Relaxed structures: CoNiGe2

The amount of Li in CoNiGe2 was varied, by putting it in place of one Co atom in cells of 32 and 16 atoms. In each cell the atoms and the lattice relaxed.

Li substituting for Co in CoNiGe2 (Pmc21), 12.5% Li, relaxed in LDA:
32
Lattice="5.8327 5.3184 0 -5.8297 5.3151 0 -0.0015 -5.3167 6.5101" pbc="T T T"
Li 0.432 2.721 0
Ge 3.961 3.689 0
Ge -1.958 3.792 0
Co -0.306 5.337 0
Co 5.51 5.368 0
Ge -3.865 6.24 0
Ge 1.895 6.293 0
Co 0.34 7.993 0
Ge -1.018 1.584 1.626
Ni -3.259 2.636 1.572
Ni 2.578 2.64 1.573
Ge -4.877 4.271 1.633
Ge -0.929 6.95 1.64
Ge 0.984 4.347 1.681
Ni -2.554 5.321 1.725
Ni 3.236 5.262 1.69
Co -0.344 0.023 3.231
Ge 1.866 1.065 3.243
Co 0.306 2.693 3.189
Ge -1.893 3.632 3.247
Ge -3.965 1.064 3.267
Co -5.526 2.692 3.321
Ge 3.938 3.633 3.263
Co -0.343 5.339 3.279
Ge 0.982 -0.969 4.829
Ni 3.234 -0.055 4.82
Ni -2.555 0.005 4.785
Ge -0.93 1.633 4.871
Ge 4.814 1.586 4.884
Ni -3.253 2.638 4.937
Ni 2.573 2.638 4.938
Ge 0.954 4.273 4.877

Li substituting for Co in CoNiGe2 (Pmc21), 25% Li, relaxed in LDA:
16
Lattice="-0.0028 -5.3537 -3.2793 -0.0028 -5.3537 3.2793 -5.7974 -0.003 -3.2793" pbc="T T T"
Ge -4.834 -6.338 -4.986
Li -5.369 -7.954 -3.279
Ge -1.879 -7.028 -3.279
Co -0.36 -5.272 -3.279
Ge -3.948 -4.314 -3.279
Co -5.489 -2.648 -3.279
Ni -3.253 -8.057 -1.653
Ni -2.563 -5.397 -1.704
Ge -4.834 -6.338 -1.572
Ge -0.98 -3.757 -1.606
Ni -3.25 -2.704 -1.626
Ge -1.958 -6.959 0
Co -0.323 -5.376 0
Ge -3.84 -4.39 0
Ge -0.98 -3.757 1.606
Ni -2.563 -5.397 1.704
